Relaxed structures: Sr2ZnWO6

In Sr2ZnWO6, every Sr atom was replaced by Ca, Ba or Pb. Each began in the structure of Sr2ZnWO6, and the atoms and the lattice relaxed within its symmetry.

Sr2ZnWO6 (Fm-3m), unstable to distortion according to a learned potential, relaxed in r2SCAN (VASP):
{"group": "Fm-3m", "cell": {"a": 7.963}, "sites": [["O", "24e", 0, 0, 0.2409], ["Sr", "8c", 0.25, 0.25, 0.25], ["W", "4a", 0, 0, 0], ["Zn", "4b", 0, 0, 0.5]]}

Sr2ZnWO6 (Fm-3m), unstable to distortion according to a learned potential, relaxed in AM05 (VASP):
{"group": "Fm-3m", "cell": {"a": 7.951}, "sites": [["O", "24e", 0, 0, 0.2411], ["Sr", "8c", 0.25, 0.25, 0.25], ["W", "4a", 0, 0, 0], ["Zn", "4b", 0, 0, 0.5]]}

Sr2ZnWO6 (Fm-3m), unstable to distortion according to a learned potential, relaxed in r2SCAN+rVV10 (VASP):
{"group": "Fm-3m", "cell": {"a": 7.933}, "sites": [["O", "24e", 0, 0, 0.2412], ["Sr", "8c", 0.25, 0.25, 0.25], ["W", "4a", 0, 0, 0], ["Zn", "4b", 0, 0, 0.5]]}

Ba2ZnWO6 (Fm-3m), relaxed in AM05 (VASP):
{"group": "Fm-3m", "cell": {"a": 8.103}, "sites": [["Ba", "8c", 0.25, 0.25, 0.25], ["O", "24e", 0, 0, 0.2383], ["W", "4a", 0, 0, 0], ["Zn", "4b", 0, 0, 0.5]]}

Ba2ZnWO6 (Fm-3m), relaxed in r2SCAN+rVV10 (VASP):
{"group": "Fm-3m", "cell": {"a": 8.102}, "sites": [["Ba", "8c", 0.25, 0.25, 0.25], ["O", "24e", 0, 0, 0.2381], ["W", "4a", 0, 0, 0], ["Zn", "4b", 0, 0, 0.5]]}

Pb2ZnWO6 (Fm-3m), unstable to distortion according to a learned potential, relaxed in AM05 (VASP):
{"group": "Fm-3m", "cell": {"a": 7.966}, "sites": [["O", "24e", 0, 0, 0.2411], ["Pb", "8c", 0.25, 0.25, 0.25], ["W", "4a", 0, 0, 0], ["Zn", "4b", 0, 0, 0.5]]}

Pb2ZnWO6 (Fm-3m), unstable to distortion according to a learned potential, relaxed in r2SCAN+rVV10 (VASP):
{"group": "Fm-3m", "cell": {"a": 7.952}, "sites": [["O", "24e", 0, 0, 0.241], ["Pb", "8c", 0.25, 0.25, 0.25], ["W", "4a", 0, 0, 0], ["Zn", "4b", 0, 0, 0.5]]}

Ba2ZnWO6 (Fm-3m), held on the lattice of Sr2ZnWO6, relaxed in r2SCAN (VASP):
{"group": "Fm-3m", "cell": {"a": 7.963}, "sites": [["Ba", "8c", 0.25, 0.25, 0.25], ["O", "24e", 0, 0, 0.2404], ["W", "4a", 0, 0, 0], ["Zn", "4b", 0, 0, 0.5]]}

Ba2ZnWO6 (Fm-3m), held on the lattice of Sr2ZnWO6, relaxed in PBEsol (GPAW):
{"group": "Fm-3m", "cell": {"a": 7.926}, "sites": [["Ba", "8c", 0.25, 0.25, 0.25], ["O", "24e", 0, 0, 0.2408], ["W", "4a", 0, 0, 0], ["Zn", "4b", 0, 0, 0.5]]}

Ba2ZnWO6 (Fm-3m), held on the lattice of Sr2ZnWO6, relaxed in AM05 (VASP):
{"group": "Fm-3m", "cell": {"a": 7.951}, "sites": [["Ba", "8c", 0.25, 0.25, 0.25], ["O", "24e", 0, 0, 0.2407], ["W", "4a", 0, 0, 0], ["Zn", "4b", 0, 0, 0.5]]}

Ba2ZnWO6 (Fm-3m), held on the lattice of Sr2ZnWO6, relaxed in r2SCAN+rVV10 (VASP):
{"group": "Fm-3m", "cell": {"a": 7.933}, "sites": [["Ba", "8c", 0.25, 0.25, 0.25], ["O", "24e", 0, 0, 0.2407], ["W", "4a", 0, 0, 0], ["Zn", "4b", 0, 0, 0.5]]}
